Orthorhombic LaAsO4 from first principles

This crystal was modelled from LaTaO4 (Cmc21) by replacing Ta by As.

Method
PBE: plane-wave DFT (VASP), gave the structure
SevenNet-l3i5: machine-learned potential, relaxed for itself

Computing times, on virtual CPUs of a shared server
Method | k-points | One run
PBE (VASP) | 6×5×6 | 2.8 min on 2 CPUs
SevenNet-l3i5 | n/a | under 1 s on 1 CPU
One run is the wall time to compute the 12-atom cell from scratch, at fixed geometry with those k-points, plus any analysis of its bands, orbitals and charges, which differs between methods.

A machine-learned potential finds that this structure, once disturbed, distorts and gains at least 44 meV per atom.

Structure
data_LaAsO4
_symmetry_space_group_name_H-M 'Cmc21'
_symmetry_Int_Tables_number 36
_cell_length_a 3.815
_cell_length_b 13.636
_cell_length_c 5.962
_cell_angle_alpha 90
_cell_angle_beta 90
_cell_angle_gamma 90
loop_
_atom_site_label
_atom_site_fract_x
_atom_site_fract_y
_atom_site_fract_z
O1 0 0.0746 0.2578
O2 0 0.4719 0.1022
O3 0 0.6888 0.3988
O4 0 0.3344 0.4534
La1 0 0.1431 0.6604
As1 0 0.5939 0.1939

As has 5 O at 1.74 to 1.96 Å.

Properties
Method | Band gap (eV) | Formation energy (eV/atom) | Volume per atom (Å³) | Harmonic-mean electron mass (m_e)
PBE | 1.88 | −2.212 | 12.92 | 0.649
SevenNet-l3i5 | n/a | −2.212 | 12.86 | n/a

In PBE the gap is indirect; the valence edge is mainly O p; the conduction edge is mainly O p and As s.

Stability
At 0 K, SevenNet-l3i5 finds it unstable, with imaginary vibration at the zone centre (down to 147i cm⁻¹).